BaMoFeP2 (I-4m2)

The starting structure is a calculated one from the Alexandria database (agm005022836).

PBEsol: plane-wave DFT (GPAW), gave the structure
SevenNet-l3i5: machine-learned potential, relaxed for itself
r2SCAN: meta-GGA DFT (VASP), at the PBEsol geometry
mTASK: meta-GGA DFT (VASP), at the PBEsol geometry

Computing times, on virtual CPUs of a shared Intel Xeon server
Method | k-points | One run
PBEsol (GPAW) | 9×9×9 | 5.1 min on 4 CPUs
r2SCAN (VASP) | 9×9×9 | not given
mTASK (VASP) | 9×9×9 | not given
SevenNet-l3i5 | n/a | under 1 s on 1 CPU
PBEsol+DMFT (w2dynamics) | 10×10×10 | not given
One run is the wall time to compute the 5-atom cell from scratch, at fixed geometry with those k-points, plus any analysis of its bands, orbitals and charges, which differs between methods. DMFT's k-points and times are for primitive cells, which can have fewer atoms, and one run covers its bands and all the iterations of its loop.

The formation energy's elemental references include orthorhombic P. mTASK is a more strongly nonlocal form of the meta-GGA TASK, made for the gaps of low-dimensional materials. The density of states is a broadened average over interpolated bands, and can be 20% or more from the value at the Fermi level itself. Bulk BaMoFeP2 was computed with parallel spins. At its relaxed geometry under PBEsol, one antiparallel start ends within 15 meV per magnetic atom, so the true order is left open.

Formation energy (eV/atom): PBEsol gives −0.740, SevenNet-l3i5 gives −0.708
Spin moment per atom (μB): PBEsol gives 0.42, r2SCAN gives 0.49, mTASK gives 0.51
Volume per atom (Å³): PBEsol gives 19.34, SevenNet-l3i5 gives 20.48
Bulk modulus (GPa): PBEsol gives 89, SevenNet-l3i5 gives 69
Density of states at E_F (states/eV per atom): PBEsol gives 0.64, r2SCAN gives 0.40, mTASK gives 0.32
Shear modulus (GPa): PBEsol gives 40, SevenNet-l3i5 gives 27
Debye temperature from elasticity (K): PBEsol gives 318, SevenNet-l3i5 gives 266
Highest phonon at Γ (cm⁻¹): PBEsol gives 403, SevenNet-l3i5 gives 398

It has no band gap in PBEsol, and the states at the Fermi level are mainly Fe d and Mo d. Dynamical mean-field theory (PBEsol+DMFT in w2dynamics; U = 6.6 eV and J = 0.82 eV on Fe d; U = 3.2 eV and J = 0.53 eV on Mo d; a static U of 2 eV on P p) describes the paramagnet at 600 K. Such results depend on U and J, and some true Mott insulators stay metals. The paramagnet is a metal whose quasiparticles are damped, so its mass enhancement is rough. It has a mass enhancement of 2.5 and unscreened d moments of up to 1.4 μB.

At 0 K, PBEsol finds no imaginary vibration at the zone centre.

Tetragonal, I-4m2 (No. 119), with a = 3.878 Å, c = 12.857 Å
P 4e (0, 0, 0.3537)
Fe 2d (1/2, 0, 1/4)
Mo 2c (0, 1/2, 1/4)
Ba 2a (0, 0, 0)